Relaxed structures: VTiSi2

In VTiSi2, one V atom in 8 was replaced by Mn, Y or Hf. All runs used one cell of 32 atoms, in which the atoms and the lattice relaxed.

Mn substituting for V in VTiSi2 (Cmmm), 1 in 8, spin-polarized, relaxed in r2SCAN (VASP):
{"group": "Fmmm", "cell": {"a": 8.394, "b": 13.958, "c": 14.823}, "sites": [["Mn", "4a", 0, 0, 0], ["Si", "16j", 0.25, 0.25, 0.1204], ["Si", "16m", 0, 0.1238, 0.1191], ["Si", "16m", 0, 0.1254, 0.3801], ["Si", "16n", 0.2484, 0, 0.3805], ["Ti", "8c", 0, 0.25, 0.25], ["Ti", "8i", 0, 0, 0.2517], ["Ti", "16k", 0.25, 0.1246, 0.25], ["V", "4b", 0, 0, 0.5], ["V", "8h", 0, 0.249, 0.5], ["V", "16o", 0.2479, 0.1263, 0]]}

Mn substituting for V in VTiSi2 (Cmmm), 1 in 8, spin-polarized, relaxed in PBEsol (VASP):
{"group": "Fmmm", "cell": {"a": 8.339, "b": 13.863, "c": 14.749}, "sites": [["Mn", "4a", 0, 0, 0], ["Si", "16j", 0.25, 0.25, 0.1206], ["Si", "16m", 0, 0.1232, 0.1177], ["Si", "16m", 0, 0.1249, 0.3796], ["Si", "16n", 0.2493, 0, 0.1192], ["Ti", "8c", 0, 0.25, 0.25], ["Ti", "8i", 0, 0, 0.2512], ["Ti", "16k", 0.25, 0.1244, 0.25], ["V", "4b", 0, 0, 0.5], ["V", "8h", 0, 0.2475, 0.5], ["V", "16o", 0.2485, 0.1266, 0]]}

Y substituting for V in VTiSi2 (Cmmm), 1 in 8, relaxed in r2SCAN (VASP):
{"group": "Fmm2", "cell": {"a": 13.558, "b": 14.89, "c": 9.207}, "sites": [["Si", "8d", 0.0885, 0, 0.661], ["Si", "8d", 0.1369, 0, 0.0975], ["Si", "16e", 0.1129, 0.1315, 0.8838], ["Si", "16e", 0.1293, 0.2357, 0.085], ["Si", "16e", 0.1378, 0.1221, 0.281], ["Ti", "8b", 0.25, 0.25, 0.322], ["Ti", "8d", 0.2346, 0, 0.8289], ["Ti", "16e", 0.2155, 0.1157, 0.5582], ["V", "4a", 0, 0, 0.9029], ["V", "8c", 0, 0.1198, 0.1027], ["V", "8c", 0, 0.1541, 0.6591], ["V", "8c", 0, 0.2295, 0.3794], ["Y", "4a", 0, 0, 0.3912]]}

Y substituting for V in VTiSi2 (Cmmm), 1 in 8, relaxed in PBEsol (VASP):
{"group": "Fmm2", "cell": {"a": 13.479, "b": 14.85, "c": 9.102}, "sites": [["Si", "8d", 0.0895, 0, 0.6613], ["Si", "8d", 0.1367, 0, 0.0978], ["Si", "16e", 0.1137, 0.1312, 0.8804], ["Si", "16e", 0.1311, 0.2363, 0.0837], ["Si", "16e", 0.1369, 0.1225, 0.284], ["Ti", "8b", 0.25, 0.25, 0.3216], ["Ti", "8d", 0.236, 0, 0.8302], ["Ti", "16e", 0.2154, 0.1144, 0.5588], ["V", "4a", 0, 0, 0.9045], ["V", "8c", 0, 0.1209, 0.1026], ["V", "8c", 0, 0.154, 0.6585], ["V", "8c", 0, 0.2306, 0.3798], ["Y", "4a", 0, 0, 0.3914]]}

Hf substituting for V in VTiSi2 (Cmmm), 1 in 8, relaxed in r2SCAN (VASP):
{"group": "Fmmm", "cell": {"a": 8.541, "b": 14.034, "c": 14.882}, "sites": [["Hf", "4a", 0, 0, 0], ["Si", "16j", 0.25, 0.25, 0.1218], ["Si", "16m", 0, 0.1245, 0.3782], ["Si", "16m", 0, 0.1317, 0.1228], ["Si", "16n", 0.2326, 0, 0.3796], ["Ti", "8c", 0, 0.25, 0.25], ["Ti", "8i", 0, 0, 0.2446], ["Ti", "16k", 0.25, 0.1251, 0.25], ["V", "4b", 0, 0, 0.5], ["V", "8h", 0, 0.2493, 0.5], ["V", "16o", 0.2428, 0.129, 0.5]]}

Hf substituting for V in VTiSi2 (Cmmm), 1 in 8, relaxed in PBEsol (VASP):
{"group": "Fmmm", "cell": {"a": 8.448, "b": 13.935, "c": 14.883}, "sites": [["Hf", "4a", 0, 0, 0], ["Si", "16j", 0.25, 0.25, 0.1221], ["Si", "16m", 0, 0.1249, 0.3786], ["Si", "16m", 0, 0.1311, 0.1234], ["Si", "16n", 0.2359, 0, 0.3795], ["Ti", "8c", 0, 0.25, 0.25], ["Ti", "8i", 0, 0, 0.2455], ["Ti", "16k", 0.25, 0.1251, 0.25], ["V", "4b", 0, 0, 0.5], ["V", "8h", 0, 0.25, 0], ["V", "16o", 0.2431, 0.1295, 0.5]]}
